Relaxed structures: SiGe

In SiGe, every Ge atom was replaced by C or Sn. Each began in the structure of SiGe, and the atoms and the lattice relaxed within its symmetry.

SiGe (Imm2), relaxed in PBE (VASP):
{"group": "Imm2", "cell": {"a": 3.962, "b": 3.966, "c": 16.758}, "sites": [["Ge", "2a", 0, 0, 0.085], ["Ge", "2a", 0, 0, 0.7511], ["Ge", "2b", 0, 0.5, 0.4973], ["Si", "2a", 0, 0, 0.4141], ["Si", "2b", 0, 0.5, 0.1678], ["Si", "2b", 0, 0.5, 0.8348]]}

SiC (Imm2), relaxed in PBE (VASP):
{"group": "Imm2", "cell": {"a": 2.917, "b": 3.115, "c": 14.208}, "sites": [["C", "2a", 0, 0, 0.0811], ["C", "2a", 0, 0, 0.7387], ["C", "2b", 0, 0.5, 0.5185], ["Si", "2a", 0, 0, 0.4405], ["Si", "2b", 0, 0.5, 0.1587], ["Si", "2b", 0, 0.5, 0.8124]]}

SiSn (Imm2), relaxed in PBE (VASP):
{"group": "Imm2", "cell": {"a": 4.246, "b": 4.297, "c": 18.267}, "sites": [["Si", "2a", 0, 0, 0.1711], ["Si", "2a", 0, 0, 0.8384], ["Si", "2b", 0, 0.5, 0.4068], ["Sn", "2a", 0, 0, 0.4893], ["Sn", "2b", 0, 0.5, 0.0893], ["Sn", "2b", 0, 0.5, 0.7551]]}
